Relaxed structures: CaCrRh2

Hydrostatic pressure was applied to CaCrRh2. The atoms and the lattice relaxed at each pressure.

CaCrRh2 (P4/mmm), spin-polarized, relaxed in PBEsol (VASP):
{"group": "P4/mmm", "cell": {"a": 2.962, "c": 7.225}, "sites": [["Ca", "1a", 0, 0, 0], ["Cr", "1b", 0, 0, 0.5], ["Rh", "2h", 0.5, 0.5, 0.3006]]}

CaCrRh2 (P4/mmm), spin-polarized, relaxed in LDA (our DFT code):
{"group": "P4/mmm", "cell": {"a": 2.892, "c": 7.274}, "sites": [["Ca", "1a", 0, 0, 0], ["Cr", "1b", 0, 0, 0.5], ["Rh", "2h", 0.5, 0.5, 0.3003]]}

CaCrRh2 (P4/mmm), spin-polarized, relaxed in OFR2 (VASP):
{"group": "P4/mmm", "cell": {"a": 2.99, "c": 7.171}, "sites": [["Ca", "1a", 0, 0, 0], ["Cr", "1b", 0, 0, 0.5], ["Rh", "2h", 0.5, 0.5, 0.3007]]}

CaCrRh2 (P4/mmm), at 3 GPa, spin-polarized, relaxed in PBEsol (VASP):
{"group": "P4/mmm", "cell": {"a": 2.936, "c": 7.189}, "sites": [["Ca", "1a", 0, 0, 0], ["Cr", "1b", 0, 0, 0.5], ["Rh", "2h", 0.5, 0.5, 0.2991]]}

CaCrRh2 (P4/mmm), at 3 GPa, spin-polarized, relaxed in LDA (our DFT code) (doubtful):
{"group": "P4/mmm", "cell": {"a": 2.855, "c": 7.281}, "sites": [["Ca", "1a", 0, 0, 0], ["Cr", "1b", 0, 0, 0.5], ["Rh", "2h", 0.5, 0.5, 0.2983]]}

CaCrRh2 (P4/mmm), at 3 GPa, spin-polarized, relaxed in r2SCAN (our DFT code):
{"group": "P4/mmm", "cell": {"a": 2.993, "c": 7.156}, "sites": [["Ca", "1a", 0, 0, 0], ["Cr", "1b", 0, 0, 0.5], ["Rh", "2h", 0.5, 0.5, 0.2961]]}

CaCrRh2 (P4/mmm), at 3 GPa, spin-polarized, relaxed in OFR2 (VASP):
{"group": "P4/mmm", "cell": {"a": 2.966, "c": 7.124}, "sites": [["Ca", "1a", 0, 0, 0], ["Cr", "1b", 0, 0, 0.5], ["Rh", "2h", 0.5, 0.5, 0.2992]]}

CaCrRh2 (P4/mmm), at 6 GPa, spin-polarized, relaxed in PBEsol (VASP):
{"group": "P4/mmm", "cell": {"a": 2.912, "c": 7.161}, "sites": [["Ca", "1a", 0, 0, 0], ["Cr", "1b", 0, 0, 0.5], ["Rh", "2h", 0.5, 0.5, 0.2977]]}

CaCrRh2 (P4/mmm), at 6 GPa, spin-polarized, relaxed in LDA (our DFT code) (doubtful):
{"group": "P4/mmm", "cell": {"a": 2.81, "c": 7.325}, "sites": [["Ca", "1a", 0, 0, 0], ["Cr", "1b", 0, 0, 0.5], ["Rh", "2h", 0.5, 0.5, 0.2967]]}

CaCrRh2 (P4/mmm), at 6 GPa, spin-polarized, relaxed in r2SCAN (our DFT code):
{"group": "P4/mmm", "cell": {"a": 2.97, "c": 7.108}, "sites": [["Ca", "1a", 0, 0, 0], ["Cr", "1b", 0, 0, 0.5], ["Rh", "2h", 0.5, 0.5, 0.295]]}

CaCrRh2 (P4/mmm), at 6 GPa, spin-polarized, relaxed in OFR2 (VASP):
{"group": "P4/mmm", "cell": {"a": 2.943, "c": 7.084}, "sites": [["Ca", "1a", 0, 0, 0], ["Cr", "1b", 0, 0, 0.5], ["Rh", "2h", 0.5, 0.5, 0.2976]]}

CaCrRh2 (P4/mmm), at 9 GPa, spin-polarized, relaxed in PBEsol (VASP):
{"group": "P4/mmm", "cell": {"a": 2.889, "c": 7.141}, "sites": [["Ca", "1a", 0, 0, 0], ["Cr", "1b", 0, 0, 0.5], ["Rh", "2h", 0.5, 0.5, 0.2964]]}

CaCrRh2 (P4/mmm), at 9 GPa, spin-polarized, relaxed in LDA (our DFT code) (doubtful):
{"group": "P4/mmm", "cell": {"a": 2.791, "c": 7.296}, "sites": [["Ca", "1a", 0, 0, 0], ["Cr", "1b", 0, 0, 0.5], ["Rh", "2h", 0.5, 0.5, 0.295]]}

CaCrRh2 (P4/mmm), at 9 GPa, spin-polarized, relaxed in r2SCAN (our DFT code):
{"group": "P4/mmm", "cell": {"a": 2.949, "c": 7.065}, "sites": [["Ca", "1a", 0, 0, 0], ["Cr", "1b", 0, 0, 0.5], ["Rh", "2h", 0.5, 0.5, 0.294]]}

CaCrRh2 (P4/mmm), at 9 GPa, spin-polarized, relaxed in OFR2 (VASP):
{"group": "P4/mmm", "cell": {"a": 2.924, "c": 7.047}, "sites": [["Ca", "1a", 0, 0, 0], ["Cr", "1b", 0, 0, 0.5], ["Rh", "2h", 0.5, 0.5, 0.2963]]}

CaCrRh2 (P4/mmm), at 12 GPa, spin-polarized, relaxed in PBEsol (VASP):
{"group": "P4/mmm", "cell": {"a": 2.865, "c": 7.132}, "sites": [["Ca", "1a", 0, 0, 0], ["Cr", "1b", 0, 0, 0.5], ["Rh", "2h", 0.5, 0.5, 0.2953]]}

CaCrRh2 (P4/mmm), at 12 GPa, spin-polarized, relaxed in LDA (our DFT code) (doubtful):
{"group": "P4/mmm", "cell": {"a": 2.775, "c": 7.269}, "sites": [["Ca", "1a", 0, 0, 0], ["Cr", "1b", 0, 0, 0.5], ["Rh", "2h", 0.5, 0.5, 0.2936]]}

CaCrRh2 (P4/mmm), at 12 GPa, spin-polarized, relaxed in r2SCAN (our DFT code) (doubtful):
{"group": "P4/mmm", "cell": {"a": 2.931, "c": 7.025}, "sites": [["Ca", "1a", 0, 0, 0], ["Cr", "1b", 0, 0, 0.5], ["Rh", "2h", 0.5, 0.5, 0.293]]}

CaCrRh2 (P4/mmm), at 12 GPa, spin-polarized, relaxed in OFR2 (VASP):
{"group": "P4/mmm", "cell": {"a": 2.906, "c": 7.011}, "sites": [["Ca", "1a", 0, 0, 0], ["Cr", "1b", 0, 0, 0.5], ["Rh", "2h", 0.5, 0.5, 0.2952]]}
